Trigonal Sn5Ge6C from first principles

The starting structure is that of Ge (Fd-3m), with 5/12 of the Ge replaced by Sn and 1/12 of the Ge replaced by C in one ordered arrangement.

Structure relaxed by r2SCAN in the program VASP. Relaxed separately: PBEsol (GPAW) and the machine-learned potential PET-OMAD-S.

Computing times, on virtual CPUs of a shared AMD EPYC server
Method | k-points | One run
r2SCAN (VASP) | 9×9×2 | not given
PBEsol (GPAW) | 9×9×2 | 1.7 min on 8 CPUs
MS2 (VASP) | 9×9×2 | not given
MS-PBEl (VASP) | 9×9×2 | not given
PET-OMAD-S | n/a | under 1 s on 1 CPU
One run is the wall time to compute the 12-atom cell from scratch, at fixed geometry with those k-points, plus any analysis of its bands, orbitals and charges, which differs between methods.

A machine-learned potential finds that this structure, once disturbed, distorts and gains at least 67 meV per atom. The formation energy's elemental references include diamond-cubic C. Optical values are for the mean permittivity over polarisations, from direct transitions, broadened by 0.1 eV or more, and lack excitons, local fields and phonons. They have a k-mesh of their own (12×12×4), which can leave them a few per cent off. Free electrons have Gaussian fillings of 0.2 eV here, and an assumed damping of 0.1 eV. In tests on known metals, the reflectance of orange or red light was typically 5 points off, but up to 30 in coloured ones such as copper and gold. In tests on known crystals, the index and extinction at 193 nm were typically 0.1 off, and at times 0.6.

The crystal is trigonal (P3m1). Its primitive cell in POSCAR format:
Sn5Ge6C
1.0
4.1874 0 0
-2.0937 3.6264 0
0 0 20.6386
C Ge Sn
1 6 5
Direct
0 0 0.6329
0 0 0.9897
0.6667 0.3333 0.8144
0.3333 0.6667 0.7781
0.3333 0.6667 0.6584
0 0 0.5371
0 0 0.1083
0.6667 0.3333 0.9432
0.6667 0.3333 0.489
0.6667 0.3333 0.3531
0.3333 0.6667 0.2911
0.3333 0.6667 0.1547

At 0 K, PET-OMAD-S finds it unstable, with imaginary vibration in a supercell of 48 atoms (down to 127i cm⁻¹). In r2SCAN it is unstable against its elements.

Property | r2SCAN | PBEsol | PET-OMAD-S
Formation energy (eV/atom) | 0.374 | 0.358 | 0.346
Volume per atom (Å³) | 26.12 | 25.80 | 25.62
Reflectance at 589 nm (%) | 42.4 | 43.9 | n/a
Refractive index at 589 nm | 4.01 | 4.04 | n/a
Extinction coefficient at 193 nm | 2.35 | 2.23 | n/a
Bulk modulus (GPa) | n/a | n/a | 53

It has no band gap in r2SCAN, and the states at the Fermi level are mainly Sn p and Ge p.